Relaxed structures: SiSe2

In SiSe2, every Se atom was replaced by S or Te. Each began in the structure of SiSe2, and the atoms and the lattice relaxed within its symmetry.

SiSe2 (I4/mcm), unstable to distortion according to a learned potential, relaxed in HSE06+D3 (VASP) (doubtful: two programs disagree under rev-vdW-DF2):
{"group": "I4/mcm", "cell": {"a": 8.173, "c": 5.898}, "sites": [["Se", "8h", 0.1499, 0.3501, 0.5], ["Si", "4b", 0, 0.5, 0.25]]}

SiSe2 (I4/mcm), unstable to distortion according to a learned potential, relaxed in rev-vdW-DF2 (Quantum ESPRESSO) (doubtful: two programs disagree under rev-vdW-DF2):
{"group": "I4/mcm", "cell": {"a": 7.801, "c": 5.961}, "sites": [["Se", "8h", 0.1594, 0.3406, 0.5], ["Si", "4b", 0, 0.5, 0.25]]}

SiSe2 (I4/mcm), unstable to distortion according to a learned potential, relaxed in PBEsol+D3(BJ) (SIESTA) (doubtful: it relaxed to a cell whose proportions differ from the given one's by over 8%):
{"group": "I4/mcm", "cell": {"a": 7.409, "c": 5.908}, "sites": [["Se", "8h", 0.1686, 0.3314, 0.5], ["Si", "4b", 0, 0.5, 0.25]]}

SiS2 (I4/mcm), unstable to distortion according to a learned potential, relaxed in HSE06+D3 (VASP):
{"group": "I4/mcm", "cell": {"a": 7.864, "c": 5.568}, "sites": [["S", "8h", 0.1445, 0.3555, 0.5], ["Si", "4b", 0, 0.5, 0.25]]}

SiS2 (I4/mcm), unstable to distortion according to a learned potential, relaxed in rev-vdW-DF2 (Quantum ESPRESSO):
{"group": "I4/mcm", "cell": {"a": 7.464, "c": 5.628}, "sites": [["S", "8h", 0.1541, 0.3459, 0.5], ["Si", "4b", 0, 0.5, 0.25]]}

SiS2 (I4/mcm), unstable to distortion according to a learned potential, relaxed in PBEsol+D3(BJ) (SIESTA) (doubtful: it relaxed to a cell whose proportions differ from the given one's by over 8%):
{"group": "I4/mcm", "cell": {"a": 7.092, "c": 5.591}, "sites": [["S", "8h", 0.1629, 0.3371, 0.5], ["Si", "4b", 0, 0.5, 0.25]]}

SiTe2 (I4/mcm), unstable to distortion according to a learned potential, relaxed in HSE06+D3 (VASP):
{"group": "I4/mcm", "cell": {"a": 8.509, "c": 6.488}, "sites": [["Si", "4b", 0, 0.5, 0.25], ["Te", "8h", 0.1592, 0.3408, 0.5]]}

SiTe2 (I4/mcm), unstable to distortion according to a learned potential, relaxed in rev-vdW-DF2 (Quantum ESPRESSO):
{"group": "I4/mcm", "cell": {"a": 8.189, "c": 6.506}, "sites": [["Si", "4b", 0, 0.5, 0.25], ["Te", "8h", 0.1697, 0.3303, 0.5]]}

SiTe2 (I4/mcm), unstable to distortion according to a learned potential, relaxed in r2SCAN+D3(BJ) (VASP):
{"group": "I4/mcm", "cell": {"a": 8.303, "c": 6.492}, "sites": [["Si", "4b", 0, 0.5, 0.25], ["Te", "8h", 0.1642, 0.3358, 0.5]]}

SiTe2 (I4/mcm), unstable to distortion according to a learned potential, relaxed in PBEsol+D3(BJ) (SIESTA):
{"group": "I4/mcm", "cell": {"a": 7.785, "c": 6.364}, "sites": [["Si", "4b", 0, 0.5, 0.25], ["Te", "8h", 0.1798, 0.3202, 0]]}

SiS2 (I4/mcm), held on the lattice of SiSe2, relaxed in HSE06+D3 (VASP) (doubtful: two programs disagree under rev-vdW-DF2):
{"group": "I4/mcm", "cell": {"a": 8.174, "c": 5.898}, "sites": [["S", "8h", 0.1362, 0.3638, 0.5], ["Si", "4b", 0, 0.5, 0.25]]}

SiS2 (I4/mcm), held on the lattice of SiSe2, relaxed in rev-vdW-DF2 (Quantum ESPRESSO) (doubtful: two programs disagree under rev-vdW-DF2):
{"group": "I4/mcm", "cell": {"a": 7.801, "c": 5.962}, "sites": [["S", "8h", 0.1447, 0.3553, 0.5], ["Si", "4b", 0, 0.5, 0.25]]}

SiS2 (I4/mcm), held on the lattice of SiSe2, relaxed in r2SCAN+D3(BJ) (VASP) (doubtful: two programs disagree under rev-vdW-DF2):
{"group": "I4/mcm", "cell": {"a": 7.82, "c": 5.904}, "sites": [["S", "8h", 0.1429, 0.3571, 0.5], ["Si", "4b", 0, 0.5, 0.25]]}

SiS2 (I4/mcm), held on the lattice of SiSe2, relaxed in PBEsol+D3(BJ) (SIESTA) (doubtful: it relaxed to a cell whose proportions differ from the given one's by over 8%):
{"group": "I4/mcm", "cell": {"a": 7.407, "c": 5.909}, "sites": [["S", "8h", 0.1533, 0.3467, 0.5], ["Si", "4b", 0, 0.5, 0.25]]}
